Relaxed structures: BaSrTa2O6

A uniaxial stress strained BaSrTa2O6 along [100]. Positive strain is tensile. Indices refer to the conventional cell of the ordered crystal (Amm2). The atoms and the rest of the lattice relaxed, so that the only stress is the imposed one.

BaSrTa2O6 (Amm2), +0.8% uniaxial strain along [100], relaxed in PBE:
{"group": "Amm2", "cell": {"a": 7.846, "b": 3.192, "c": 10.947}, "sites": [["Ba", "2b", 0.5, 0, 0.2523], ["O", "2a", 0, 0, 0.0559], ["O", "2b", 0.5, 0, 0.9619], ["O", "4c", 0.1958, 0, 0.3765], ["O", "4c", 0.2852, 0, 0.6198], ["Sr", "2a", 0, 0, 0.7418], ["Ta", "4c", 0.2464, 0, 0.9977]]}

BaSrTa2O6 (Amm2), +1.6% uniaxial strain along [100], relaxed in PBE:
{"group": "Amm2", "cell": {"a": 7.908, "b": 3.191, "c": 10.896}, "sites": [["Ba", "2b", 0.5, 0, 0.2526], ["O", "2a", 0, 0, 0.0538], ["O", "2b", 0.5, 0, 0.9632], ["O", "4c", 0.1968, 0, 0.3762], ["O", "4c", 0.284, 0, 0.6204], ["Sr", "2a", 0, 0, 0.7415], ["Ta", "4c", 0.2467, 0, 0.9979]]}

BaSrTa2O6 (Amm2), +2.4% uniaxial strain along [100], relaxed in PBE:
{"group": "Amm2", "cell": {"a": 7.971, "b": 3.19, "c": 10.846}, "sites": [["Ba", "2b", 0.5, 0, 0.2528], ["O", "2a", 0, 0, 0.0519], ["O", "2b", 0.5, 0, 0.9644], ["O", "4c", 0.1979, 0, 0.3758], ["O", "4c", 0.2828, 0, 0.621], ["Sr", "2a", 0, 0, 0.7413], ["Ta", "4c", 0.2468, 0, 0.998]]}

BaSrTa2O6 (Amm2), +2.4% uniaxial strain along [100], other dimensions held, relaxed in PBE:
{"group": "Amm2", "cell": {"a": 7.971, "b": 3.193, "c": 10.998}, "sites": [["Ba", "2b", 0.5, 0, 0.253], ["O", "2a", 0, 0, 0.0527], ["O", "2b", 0.5, 0, 0.9639], ["O", "4c", 0.1978, 0, 0.377], ["O", "4c", 0.2834, 0, 0.6199], ["Sr", "2a", 0, 0, 0.7407], ["Ta", "4c", 0.2469, 0, 0.998]]}
